Relaxed structures: CuGeAsS

The amount of P in CuGeAsS was varied, by putting it in place of one As atom in cells of 64, 32 and 16 atoms. In each cell the atoms and the lattice relaxed.

CuGeAsS (R3m), relaxed in r2SCAN+D3(BJ)+SOC:
{"group": "R3m", "cell": {"a": 3.82, "c": 18.708}, "sites": [["As", "3a", 0, 0, 0.8717], ["Cu", "3a", 0, 0, 0.9988], ["Ge", "3a", 0, 0, 0.481], ["S", "3a", 0, 0, 0.3627]]}

CuGeAsS (R3m), relaxed in HISS:
{"group": "R3m", "cell": {"a": 3.836, "c": 18.858}, "sites": [["As", "3a", 0, 0, 0.1303], ["Cu", "3a", 0, 0, 0.0016], ["Ge", "3a", 0, 0, 0.5191], ["S", "3a", 0, 0, 0.6348]]}

P substituting for As in CuGeAsS (R3m), 6.25% P, relaxed in r2SCAN:
{"group": "R3m", "cell": {"a": 15.35, "c": 18.789}, "sites": [["As", "9b", 0.0003, 0.5002, 0.8714], ["As", "9b", 0.0834, 0.1667, 0.5385], ["As", "9b", 0.1665, 0.0833, 0.2049], ["As", "18c", 0.0003, 0.2493, 0.872], ["Cu", "3a", 0, 0, 0.9883], ["Cu", "9b", 0.0833, 0.1666, 0.6657], ["Cu", "9b", 0.1668, 0.0834, 0.3322], ["Cu", "9b", 0.167, 0.3339, 0.3322], ["Cu", "18c", 0.0002, 0.2498, 0.9991], ["Ge", "3a", 0, 0, 0.4812], ["Ge", "9b", 0.0831, 0.1662, 0.1471], ["Ge", "9b", 0.1631, 0.0815, 0.8156], ["Ge", "9b", 0.1667, 0.3334, 0.8146], ["Ge", "18c", 0.0006, 0.2506, 0.4812], ["P", "3a", 0, 0, 0.8685], ["S", "3a", 0, 0, 0.363], ["S", "9b", 0.0826, 0.1653, 0.0288], ["S", "9b", 0.1661, 0.0831, 0.6973], ["S", "9b", 0.1667, 0.3333, 0.6964], ["S", "18c", 0.0001, 0.2502, 0.363]]}

P substituting for As in CuGeAsS (R3m), 6.25% P, relaxed in PBEsol:
{"group": "R3m", "cell": {"a": 15.275, "c": 18.659}, "sites": [["As", "9b", 0.0004, 0.5002, 0.8722], ["As", "9b", 0.0833, 0.1667, 0.5394], ["As", "9b", 0.1664, 0.0832, 0.2057], ["As", "18c", 0.0003, 0.2493, 0.8729], ["Cu", "3a", 0, 0, 0.9896], ["Cu", "9b", 0.0833, 0.1666, 0.6672], ["Cu", "9b", 0.1668, 0.0834, 0.3336], ["Cu", "9b", 0.1669, 0.3339, 0.3336], ["Cu", "18c", 0.0002, 0.2498, 0.0005], ["Ge", "3a", 0, 0, 0.4809], ["Ge", "9b", 0.0831, 0.1662, 0.1467], ["Ge", "9b", 0.163, 0.0815, 0.8154], ["Ge", "9b", 0.1667, 0.3334, 0.8143], ["Ge", "18c", 0.0007, 0.2506, 0.4809], ["P", "3a", 0, 0, 0.8691], ["S", "3a", 0, 0, 0.361], ["S", "9b", 0.0826, 0.1652, 0.0267], ["S", "9b", 0.1662, 0.0831, 0.6954], ["S", "9b", 0.1667, 0.3334, 0.6945], ["S", "18c", 0.0001, 0.2502, 0.361]]}

P substituting for As in CuGeAsS (R3m), 6.25% P, relaxed in r2SCAN+D3(BJ)+SOC:
{"group": "R3m", "cell": {"a": 15.258, "c": 18.689}, "sites": [["As", "9b", 0.0003, 0.5002, 0.8715], ["As", "9b", 0.0833, 0.1667, 0.5386], ["As", "9b", 0.1665, 0.0833, 0.2051], ["As", "18c", 0.0003, 0.2493, 0.8721], ["Cu", "3a", 0, 0, 0.9884], ["Cu", "9b", 0.0833, 0.1666, 0.6658], ["Cu", "9b", 0.1668, 0.0834, 0.3323], ["Cu", "9b", 0.167, 0.3339, 0.3323], ["Cu", "18c", 0.0002, 0.2498, 0.9992], ["Ge", "3a", 0, 0, 0.4812], ["Ge", "9b", 0.0831, 0.1662, 0.1471], ["Ge", "9b", 0.1631, 0.0816, 0.8156], ["Ge", "9b", 0.1667, 0.3334, 0.8146], ["Ge", "18c", 0.0006, 0.2506, 0.4812], ["P", "3a", 0, 0, 0.8685], ["S", "3a", 0, 0, 0.3628], ["S", "9b", 0.0826, 0.1651, 0.0285], ["S", "9b", 0.1662, 0.0831, 0.697], ["S", "9b", 0.1667, 0.3333, 0.6962], ["S", "18c", 0.0001, 0.2502, 0.3627]]}

P substituting for As in CuGeAsS (R3m), 6.25% P, relaxed in HSE06:
{"group": "R3m", "cell": {"a": 15.409, "c": 18.896}, "sites": [["As", "9b", 0.0004, 0.5002, 0.8702], ["As", "9b", 0.0834, 0.1667, 0.5373], ["As", "9b", 0.1665, 0.0832, 0.2038], ["As", "18c", 0.0003, 0.2493, 0.8709], ["Cu", "3a", 0, 0, 0.9886], ["Cu", "9b", 0.0834, 0.1667, 0.6661], ["Cu", "9b", 0.1668, 0.0834, 0.3327], ["Cu", "9b", 0.167, 0.334, 0.3327], ["Cu", "18c", 0.0002, 0.2498, 0.9996], ["Ge", "3a", 0, 0, 0.4808], ["Ge", "9b", 0.0831, 0.1662, 0.1467], ["Ge", "9b", 0.1632, 0.0816, 0.8151], ["Ge", "9b", 0.1667, 0.3334, 0.8142], ["Ge", "18c", 0.0006, 0.2506, 0.4808], ["P", "3a", 0, 0, 0.867], ["S", "3a", 0, 0, 0.3642], ["S", "9b", 0.0826, 0.1652, 0.03], ["S", "9b", 0.166, 0.083, 0.6984], ["S", "9b", 0.1667, 0.3334, 0.6976], ["S", "18c", 0.0002, 0.2502, 0.3642]]}

P substituting for As in CuGeAsS (R3m), 6.25% P, relaxed in HISS:
{"group": "R3m", "cell": {"a": 15.319, "c": 18.835}, "sites": [["As", "9b", 0.0004, 0.5002, 0.8696], ["As", "9b", 0.0834, 0.1667, 0.5367], ["As", "9b", 0.1665, 0.0832, 0.2032], ["As", "18c", 0.0003, 0.2493, 0.8703], ["Cu", "3a", 0, 0, 0.9884], ["Cu", "9b", 0.0834, 0.1667, 0.6653], ["Cu", "9b", 0.1668, 0.0834, 0.3319], ["Cu", "9b", 0.167, 0.334, 0.332], ["Cu", "18c", 0.0002, 0.2498, 0.9988], ["Ge", "3a", 0, 0, 0.481], ["Ge", "9b", 0.0831, 0.1661, 0.1469], ["Ge", "9b", 0.1632, 0.0816, 0.8154], ["Ge", "9b", 0.1667, 0.3334, 0.8144], ["Ge", "18c", 0.0006, 0.2506, 0.481], ["P", "3a", 0, 0, 0.8665], ["S", "3a", 0, 0, 0.3653], ["S", "9b", 0.0826, 0.1652, 0.0311], ["S", "9b", 0.166, 0.083, 0.6995], ["S", "9b", 0.1667, 0.3334, 0.6987], ["S", "18c", 0.0002, 0.2502, 0.3653]]}

P substituting for As in CuGeAsS (R3m), 12.5% P, relaxed in r2SCAN:
{"group": "R3m", "cell": {"a": 7.663, "c": 37.534}, "sites": [["As", "3a", 0, 0, 0.4356], ["As", "9b", 0.001, 0.5005, 0.9362], ["As", "9b", 0.1668, 0.3336, 0.7693], ["Cu", "3a", 0, 0, 0.4996], ["Cu", "3a", 0, 0, 0.9941], ["Cu", "9b", 0.0003, 0.5001, 0.4996], ["Cu", "9b", 0.0008, 0.5004, 0.9998], ["Ge", "3a", 0, 0, 0.2408], ["Ge", "3a", 0, 0, 0.7407], ["Ge", "9b", 0.001, 0.5005, 0.7403], ["Ge", "9b", 0.1691, 0.3383, 0.5745], ["P", "3a", 0, 0, 0.9342], ["S", "3a", 0, 0, 0.1816], ["S", "3a", 0, 0, 0.6816], ["S", "9b", 0.0028, 0.5014, 0.6811], ["S", "9b", 0.1669, 0.3339, 0.5153]]}

P substituting for As in CuGeAsS (R3m), 12.5% P, relaxed in PBEsol:
{"group": "R3m", "cell": {"a": 7.628, "c": 37.269}, "sites": [["As", "3a", 0, 0, 0.5641], ["As", "9b", 0.0003, 0.5001, 0.5636], ["As", "9b", 0.1672, 0.3345, 0.3967], ["Cu", "3a", 0, 0, 0.0052], ["Cu", "3a", 0, 0, 0.4998], ["Cu", "9b", 0.1668, 0.3336, 0.833], ["Cu", "9b", 0.1671, 0.3341, 0.3328], ["Ge", "3a", 0, 0, 0.2594], ["Ge", "3a", 0, 0, 0.7594], ["Ge", "9b", 0.0051, 0.5025, 0.7589], ["Ge", "9b", 0.1672, 0.3344, 0.5932], ["P", "3a", 0, 0, 0.0655], ["S", "3a", 0, 0, 0.3194], ["S", "3a", 0, 0, 0.8194], ["S", "9b", 0.0004, 0.5002, 0.819], ["S", "9b", 0.1681, 0.3362, 0.6532]]}

P substituting for As in CuGeAsS (R3m), 12.5% P, relaxed in r2SCAN+D3(BJ)+SOC:
{"group": "R3m", "cell": {"a": 7.617, "c": 37.329}, "sites": [["As", "3a", 0, 0, 0.5644], ["As", "9b", 0.0002, 0.5001, 0.564], ["As", "9b", 0.1672, 0.3343, 0.397], ["Cu", "3a", 0, 0, 0.0058], ["Cu", "3a", 0, 0, 0.5004], ["Cu", "9b", 0.1668, 0.3336, 0.8337], ["Cu", "9b", 0.1671, 0.3342, 0.3335], ["Ge", "3a", 0, 0, 0.2593], ["Ge", "3a", 0, 0, 0.7592], ["Ge", "9b", 0.0049, 0.5024, 0.7588], ["Ge", "9b", 0.1672, 0.3344, 0.593], ["P", "3a", 0, 0, 0.0657], ["S", "3a", 0, 0, 0.3185], ["S", "3a", 0, 0, 0.8185], ["S", "9b", 0.0004, 0.5002, 0.8181], ["S", "9b", 0.1681, 0.3363, 0.6523]]}

P substituting for As in CuGeAsS (R3m), 12.5% P, relaxed in HSE06:
{"group": "R3m", "cell": {"a": 7.693, "c": 37.741}, "sites": [["As", "3a", 0, 0, 0.4349], ["As", "9b", 0.0011, 0.5006, 0.9357], ["As", "9b", 0.1668, 0.3336, 0.7687], ["Cu", "3a", 0, 0, 0.4998], ["Cu", "3a", 0, 0, 0.9943], ["Cu", "9b", 0.0002, 0.5001, 0.4998], ["Cu", "9b", 0.001, 0.5005, 0], ["Ge", "3a", 0, 0, 0.2406], ["Ge", "3a", 0, 0, 0.7405], ["Ge", "9b", 0.001, 0.5005, 0.7401], ["Ge", "9b", 0.169, 0.3381, 0.5743], ["P", "3a", 0, 0, 0.9335], ["S", "3a", 0, 0, 0.1822], ["S", "3a", 0, 0, 0.6822], ["S", "9b", 0.003, 0.5015, 0.6817], ["S", "9b", 0.167, 0.334, 0.5159]]}

P substituting for As in CuGeAsS (R3m), 12.5% P, relaxed in HISS:
{"group": "R3m", "cell": {"a": 7.647, "c": 37.621}, "sites": [["As", "3a", 0, 0, 0.4347], ["As", "9b", 0.001, 0.5005, 0.9354], ["As", "9b", 0.1668, 0.3336, 0.7684], ["Cu", "3a", 0, 0, 0.4995], ["Cu", "3a", 0, 0, 0.9942], ["Cu", "9b", 0.0001, 0.5001, 0.4994], ["Cu", "9b", 0.0009, 0.5004, 0.9996], ["Ge", "3a", 0, 0, 0.2407], ["Ge", "3a", 0, 0, 0.7406], ["Ge", "9b", 0.001, 0.5005, 0.7402], ["Ge", "9b", 0.169, 0.3381, 0.5744], ["P", "3a", 0, 0, 0.9333], ["S", "3a", 0, 0, 0.1828], ["S", "3a", 0, 0, 0.6827], ["S", "9b", 0.0029, 0.5014, 0.6823], ["S", "9b", 0.167, 0.334, 0.5165]]}

P substituting for As in CuGeAsS (R3m), 25% P, relaxed in r2SCAN:
{"group": "R3m", "cell": {"a": 7.639, "c": 18.719}, "sites": [["As", "9b", 0.0008, 0.5004, 0.1272], ["Cu", "3a", 0, 0, 0.0114], ["Cu", "9b", 0.0011, 0.5005, 0.0001], ["Ge", "3a", 0, 0, 0.518], ["Ge", "9b", 0.1686, 0.3373, 0.8513], ["P", "3a", 0, 0, 0.1319], ["S", "3a", 0, 0, 0.6364], ["S", "9b", 0.0022, 0.5011, 0.6366]]}

P substituting for As in CuGeAsS (R3m), 25% P, relaxed in PBEsol:
{"group": "R3m", "cell": {"a": 7.603, "c": 18.592}, "sites": [["As", "9b", 0.1671, 0.3342, 0.207], ["Cu", "3a", 0, 0, 0.99], ["Cu", "9b", 0.1672, 0.3344, 0.3348], ["Ge", "3a", 0, 0, 0.4816], ["Ge", "9b", 0.004, 0.502, 0.4818], ["P", "3a", 0, 0, 0.8687], ["S", "3a", 0, 0, 0.3615], ["S", "9b", 0.1679, 0.3358, 0.6947]]}

P substituting for As in CuGeAsS (R3m), 25% P, relaxed in r2SCAN+D3(BJ)+SOC:
{"group": "R3m", "cell": {"a": 7.593, "c": 18.622}, "sites": [["As", "9b", 0.0008, 0.5004, 0.127], ["Cu", "3a", 0, 0, 0.0113], ["Cu", "9b", 0.0011, 0.5006, 0.9999], ["Ge", "3a", 0, 0, 0.5181], ["Ge", "9b", 0.1686, 0.3371, 0.8513], ["P", "3a", 0, 0, 0.1319], ["S", "3a", 0, 0, 0.6366], ["S", "9b", 0.0025, 0.5013, 0.6369]]}

P substituting for As in CuGeAsS (R3m), 25% P, relaxed in HSE06:
{"group": "R3m", "cell": {"a": 7.668, "c": 18.823}, "sites": [["As", "9b", 0.1671, 0.3341, 0.2051], ["Cu", "3a", 0, 0, 0.9891], ["Cu", "9b", 0.1673, 0.3345, 0.3337], ["Ge", "3a", 0, 0, 0.4816], ["Ge", "9b", 0.0037, 0.5018, 0.4816], ["P", "3a", 0, 0, 0.8666], ["S", "3a", 0, 0, 0.3648], ["S", "9b", 0.1678, 0.3357, 0.6979]]}

P substituting for As in CuGeAsS (R3m), 25% P, relaxed in HISS:
{"group": "R3m", "cell": {"a": 7.622, "c": 18.764}, "sites": [["As", "9b", 0.167, 0.3341, 0.2045], ["Cu", "3a", 0, 0, 0.9889], ["Cu", "9b", 0.1672, 0.3344, 0.3328], ["Ge", "3a", 0, 0, 0.4818], ["Ge", "9b", 0.0037, 0.5018, 0.4818], ["P", "3a", 0, 0, 0.8662], ["S", "3a", 0, 0, 0.3658], ["S", "9b", 0.1678, 0.3355, 0.699]]}
